Relaxed structures: MnHg

In MnHg, every Hg atom was replaced by Li, Al or Au. Each began in the structure of MnHg, and the atoms and the lattice relaxed within its symmetry.

MnLi (Pm-3m), spin-polarized, relaxed in PBE (VASP):
{"group": "Pm-3m", "cell": {"a": 3.076}, "sites": [["Li", "1b", 0.5, 0.5, 0.5], ["Mn", "1a", 0, 0, 0]]}

MnAu (Pm-3m), held on the lattice of MnHg, spin-polarized, relaxed in PBE (VASP):
{"group": "Pm-3m", "cell": {"a": 3.31}, "sites": [["Au", "1b", 0.5, 0.5, 0.5], ["Mn", "1a", 0, 0, 0]]}
